Relaxed structures: Ca5MgTe5S

Biaxial strain was applied to Ca5MgTe5S in the (100) plane. Positive strain is tensile. Indices refer to the conventional cell of the ordered crystal (Cm). The atoms and the rest of the lattice relaxed, so that the only stress is the imposed one.

Ca5MgTe5S (Cm), relaxed in HSE06 (VASP):
{"group": "Cm", "cell": {"a": 7.65, "b": 13.135, "c": 7.633, "beta": 110.24}, "sites": [["Ca", "2a", 0.0124, 0, 0.9959], ["Ca", "4b", 0.0131, 0.1564, 0.5066], ["Ca", "4b", 0.4901, 0.1603, 0.989], ["Mg", "2a", 0.4646, 0, 0.5249], ["S", "2a", 0.2587, 0, 0.7425], ["Te", "2a", 0.2483, 0.5, 0.2475], ["Te", "4b", 0.2408, 0.3395, 0.7395], ["Te", "4b", 0.264, 0.1634, 0.2595]]}

Ca5MgTe5S (Cm), -1.5% biaxial strain in the (100) plane, relaxed in HSE06 (VASP):
{"group": "Cm", "cell": {"a": 7.706, "b": 12.937, "c": 7.519, "beta": 109.7}, "sites": [["Ca", "2a", 0.0129, 0, 0.9962], ["Ca", "4b", 0.014, 0.1564, 0.5077], ["Ca", "4b", 0.4891, 0.1602, 0.9882], ["Mg", "2a", 0.467, 0, 0.5209], ["S", "2a", 0.2588, 0, 0.7434], ["Te", "2a", 0.2467, 0.5, 0.2498], ["Te", "4b", 0.2408, 0.3398, 0.7397], ["Te", "4b", 0.2633, 0.1643, 0.2593]]}

Ca5MgTe5S (Cm), -1.5% biaxial strain in the (100) plane, relaxed in PBEsol (GPAW):
{"group": "Cm", "cell": {"a": 7.615, "b": 12.793, "c": 7.418, "beta": 109.5}, "sites": [["Ca", "2a", 0.0149, 0, 0.9968], ["Ca", "4b", 0.015, 0.156, 0.5097], ["Ca", "4b", 0.4876, 0.1602, 0.9869], ["Mg", "2a", 0.4724, 0, 0.5144], ["S", "2a", 0.2574, 0, 0.7453], ["Te", "2a", 0.2437, 0.5, 0.2522], ["Te", "4b", 0.2416, 0.3398, 0.7407], ["Te", "4b", 0.2615, 0.1664, 0.2585]]}

Ca5MgTe5S (Cm), -1.5% biaxial strain in the (100) plane, relaxed in r2SCAN (VASP):
{"group": "Cm", "cell": {"a": 7.716, "b": 12.951, "c": 7.531, "beta": 109.72}, "sites": [["Ca", "2a", 0.0134, 0, 0.9949], ["Ca", "4b", 0.0133, 0.1567, 0.5072], ["Ca", "4b", 0.4898, 0.1605, 0.989], ["Mg", "2a", 0.4657, 0, 0.5231], ["S", "2a", 0.2585, 0, 0.7438], ["Te", "2a", 0.2483, 0.5, 0.2482], ["Te", "4b", 0.241, 0.3394, 0.7399], ["Te", "4b", 0.2629, 0.1641, 0.259]]}

Ca5MgTe5S (Cm), -0.75% biaxial strain in the (100) plane, relaxed in HSE06 (VASP):
{"group": "Cm", "cell": {"a": 7.677, "b": 13.035, "c": 7.576, "beta": 109.97}, "sites": [["Ca", "2a", 0.0126, 0, 0.996], ["Ca", "4b", 0.0136, 0.1564, 0.5072], ["Ca", "4b", 0.4896, 0.1602, 0.9886], ["Mg", "2a", 0.4658, 0, 0.5229], ["S", "2a", 0.2588, 0, 0.7429], ["Te", "2a", 0.2475, 0.5, 0.2487], ["Te", "4b", 0.2408, 0.3396, 0.7396], ["Te", "4b", 0.2636, 0.1638, 0.2594]]}

Ca5MgTe5S (Cm), -0.75% biaxial strain in the (100) plane, relaxed in PBEsol (GPAW):
{"group": "Cm", "cell": {"a": 7.581, "b": 12.891, "c": 7.475, "beta": 109.75}, "sites": [["Ca", "2a", 0.0147, 0, 0.9965], ["Ca", "4b", 0.0148, 0.1559, 0.5093], ["Ca", "4b", 0.4879, 0.1602, 0.9872], ["Mg", "2a", 0.472, 0, 0.5154], ["S", "2a", 0.2574, 0, 0.745], ["Te", "2a", 0.2439, 0.5, 0.2517], ["Te", "4b", 0.2416, 0.3396, 0.7407], ["Te", "4b", 0.2616, 0.1661, 0.2585]]}

Ca5MgTe5S (Cm), -0.75% biaxial strain in the (100) plane, relaxed in r2SCAN (VASP):
{"group": "Cm", "cell": {"a": 7.689, "b": 13.05, "c": 7.588, "beta": 110.0}, "sites": [["Ca", "2a", 0.0132, 0, 0.9947], ["Ca", "4b", 0.0129, 0.1567, 0.5068], ["Ca", "4b", 0.4902, 0.1606, 0.9893], ["Mg", "2a", 0.4646, 0, 0.525], ["S", "2a", 0.2584, 0, 0.7434], ["Te", "2a", 0.2491, 0.5, 0.247], ["Te", "4b", 0.241, 0.3393, 0.7398], ["Te", "4b", 0.2632, 0.1638, 0.2591]]}

Ca5MgTe5S (Cm), +0.75% biaxial strain in the (100) plane, relaxed in HSE06 (VASP):
{"group": "Cm", "cell": {"a": 7.623, "b": 13.233, "c": 7.691, "beta": 110.52}, "sites": [["Ca", "2a", 0.4878, 0.5, 0.0041], ["Ca", "4b", 0.0095, 0.3397, 0.0106], ["Ca", "4b", 0.4873, 0.3436, 0.494], ["Mg", "2a", 0.0366, 0.5, 0.4732], ["S", "2a", 0.2415, 0.5, 0.258], ["Te", "2a", 0.2509, 0, 0.7538], ["Te", "4b", 0.2357, 0.337, 0.7404], ["Te", "4b", 0.2591, 0.1606, 0.2605]]}

Ca5MgTe5S (Cm), +0.75% biaxial strain in the (100) plane, relaxed in PBEsol (GPAW):
{"group": "Cm", "cell": {"a": 7.515, "b": 13.086, "c": 7.588, "beta": 110.27}, "sites": [["Ca", "2a", 0.4858, 0.5, 0.0038], ["Ca", "4b", 0.0113, 0.3398, 0.0121], ["Ca", "4b", 0.4858, 0.3442, 0.4916], ["Mg", "2a", 0.0294, 0.5, 0.4817], ["S", "2a", 0.2426, 0.5, 0.2558], ["Te", "2a", 0.2553, 0, 0.7497], ["Te", "4b", 0.238, 0.3347, 0.7414], ["Te", "4b", 0.2583, 0.1607, 0.2594]]}

Ca5MgTe5S (Cm), +0.75% biaxial strain in the (100) plane, relaxed in r2SCAN (VASP):
{"group": "Cm", "cell": {"a": 7.635, "b": 13.247, "c": 7.703, "beta": 110.54}, "sites": [["Ca", "2a", 0.487, 0.5, 0.0055], ["Ca", "4b", 0.0089, 0.3394, 0.01], ["Ca", "4b", 0.488, 0.3433, 0.4943], ["Mg", "2a", 0.0376, 0.5, 0.4712], ["S", "2a", 0.242, 0.5, 0.2575], ["Te", "2a", 0.2493, 0, 0.7553], ["Te", "4b", 0.2362, 0.3369, 0.7407], ["Te", "4b", 0.2589, 0.1609, 0.2602]]}

Ca5MgTe5S (Cm), +1.5% biaxial strain in the (100) plane, relaxed in HSE06 (VASP):
{"group": "Cm", "cell": {"a": 7.596, "b": 13.331, "c": 7.748, "beta": 110.8}, "sites": [["Ca", "2a", 0.4879, 0.5, 0.0042], ["Ca", "4b", 0.0091, 0.3396, 0.0103], ["Ca", "4b", 0.4879, 0.3436, 0.4945], ["Mg", "2a", 0.0377, 0.5, 0.4712], ["S", "2a", 0.2417, 0.5, 0.2586], ["Te", "2a", 0.2501, 0, 0.7551], ["Te", "4b", 0.2353, 0.3374, 0.7402], ["Te", "4b", 0.2591, 0.1607, 0.2604]]}

Ca5MgTe5S (Cm), +1.5% biaxial strain in the (100) plane, relaxed in PBEsol (GPAW):
{"group": "Cm", "cell": {"a": 7.482, "b": 13.183, "c": 7.644, "beta": 110.54}, "sites": [["Ca", "2a", 0.486, 0.5, 0.004], ["Ca", "4b", 0.0109, 0.3398, 0.0118], ["Ca", "4b", 0.4862, 0.3442, 0.492], ["Mg", "2a", 0.03, 0.5, 0.4802], ["S", "2a", 0.2427, 0.5, 0.2562], ["Te", "2a", 0.2548, 0, 0.7505], ["Te", "4b", 0.2378, 0.3351, 0.7413], ["Te", "4b", 0.2583, 0.1608, 0.2594]]}

Ca5MgTe5S (Cm), +1.5% biaxial strain in the (100) plane, relaxed in r2SCAN (VASP):
{"group": "Cm", "cell": {"a": 7.608, "b": 13.345, "c": 7.76, "beta": 110.81}, "sites": [["Ca", "2a", 0.4871, 0.5, 0.0056], ["Ca", "4b", 0.0085, 0.3393, 0.0097], ["Ca", "4b", 0.4886, 0.3432, 0.4949], ["Mg", "2a", 0.0385, 0.5, 0.4693], ["S", "2a", 0.2423, 0.5, 0.258], ["Te", "2a", 0.2486, 0, 0.7565], ["Te", "4b", 0.2359, 0.3373, 0.7406], ["Te", "4b", 0.2588, 0.161, 0.2602]]}

Ca5MgTe5S (Cm), +1.5% biaxial strain in the (100) plane, other dimensions held, relaxed in HSE06 (VASP):
{"group": "Cm", "cell": {"a": 7.664, "b": 13.331, "c": 7.748, "beta": 110.52}, "sites": [["Ca", "2a", 0.4885, 0.5, 0.0041], ["Ca", "4b", 0.0089, 0.3399, 0.0102], ["Ca", "4b", 0.4879, 0.3433, 0.4948], ["Mg", "2a", 0.0391, 0.5, 0.4706], ["S", "2a", 0.2415, 0.5, 0.2587], ["Te", "2a", 0.249, 0, 0.7553], ["Te", "4b", 0.2351, 0.3376, 0.7402], ["Te", "4b", 0.2591, 0.1608, 0.2605]]}

Ca5MgTe5S (Cm), +1.5% biaxial strain in the (100) plane, other dimensions held, relaxed in PBEsol (GPAW):
{"group": "Cm", "cell": {"a": 7.561, "b": 13.183, "c": 7.644, "beta": 110.28}, "sites": [["Ca", "2a", 0.4866, 0.5, 0.004], ["Ca", "4b", 0.0107, 0.3401, 0.0117], ["Ca", "4b", 0.4863, 0.344, 0.4924], ["Mg", "2a", 0.0317, 0.5, 0.4788], ["S", "2a", 0.2425, 0.5, 0.2565], ["Te", "2a", 0.2536, 0, 0.7509], ["Te", "4b", 0.2375, 0.3354, 0.7413], ["Te", "4b", 0.2583, 0.1609, 0.2595]]}

Ca5MgTe5S (Cm), +1.5% biaxial strain in the (100) plane, other dimensions held, relaxed in r2SCAN (VASP):
{"group": "Cm", "cell": {"a": 7.675, "b": 13.345, "c": 7.76, "beta": 110.54}, "sites": [["Ca", "2a", 0.4877, 0.5, 0.0054], ["Ca", "4b", 0.0085, 0.3397, 0.0097], ["Ca", "4b", 0.4884, 0.3431, 0.495], ["Mg", "2a", 0.0394, 0.5, 0.4694], ["S", "2a", 0.242, 0.5, 0.2581], ["Te", "2a", 0.2479, 0, 0.7564], ["Te", "4b", 0.2358, 0.3375, 0.7406], ["Te", "4b", 0.2588, 0.1611, 0.2601]]}
